Relaxed structures: SbNTe

In SbNTe, a fraction x of the Te atoms was replaced by Se. Every composition used one cell of 12 atoms with 4 of these sites, and the atoms and the lattice relaxed.

SbNTe (P21/c), relaxed in rVV10 (our DFT code):
{"group": "P2_1/c", "cell": {"a": 8.753, "b": 4.795, "c": 9.951, "beta": 98.19}, "sites": [["N", "4e", 0.482, 0.5982, 0.9732], ["Sb", "4e", 0.092, 0.6964, 0.4226], ["Te", "4e", 0.1982, 0.2026, 0.7291]]}

SbNTe (P21/c), relaxed in HSE06+D3(BJ) (our DFT code):
{"group": "P2_1/c", "cell": {"a": 8.74, "b": 4.663, "c": 9.639, "beta": 97.83}, "sites": [["N", "4e", 0.4838, 0.6058, 0.979], ["Sb", "4e", 0.0881, 0.6978, 0.4229], ["Te", "4e", 0.1935, 0.1989, 0.7313]]}

SbNTe (P21/c), relaxed in PBEsol+D3 (SIESTA):
{"group": "P2_1/c", "cell": {"a": 8.356, "b": 4.467, "c": 9.866, "beta": 98.56}, "sites": [["N", "4e", 0.4832, 0.6194, 0.9837], ["Sb", "4e", 0.099, 0.7142, 0.4248], ["Te", "4e", 0.2061, 0.217, 0.7284]]}

Sb2N2TeSe (P-1), relaxed in BEEF-vdW (VASP) (doubtful: it relaxed to a cell whose proportions differ from the given one's by over 8%):
{"group": "P-1", "cell": {"a": 5.209, "b": 9.382, "c": 9.415, "alpha": 80.48, "beta": 88.89, "gamma": 86.1}, "sites": [["N", "2i", 0.1037, 0.4886, 0.5132], ["N", "2i", 0.3984, 0.4951, 0.0183], ["Sb", "2i", 0.1524, 0.0886, 0.082], ["Sb", "2i", 0.3073, 0.0833, 0.5765], ["Se", "2i", 0.2143, 0.8375, 0.7335], ["Te", "2i", 0.3402, 0.8198, 0.2323]]}

SbNSe (P21/c), relaxed in r2SCAN+D3(BJ) (our DFT code) (doubtful: it relaxed to a cell whose proportions differ from the given one's by over 8%):
{"group": "P2_1/c", "cell": {"a": 8.697, "b": 5.092, "c": 8.919, "beta": 98.89}, "sites": [["N", "4e", 0.4962, 0.605, 0.9872], ["Sb", "4e", 0.0926, 0.6693, 0.4176], ["Se", "4e", 0.1695, 0.1894, 0.7307]]}
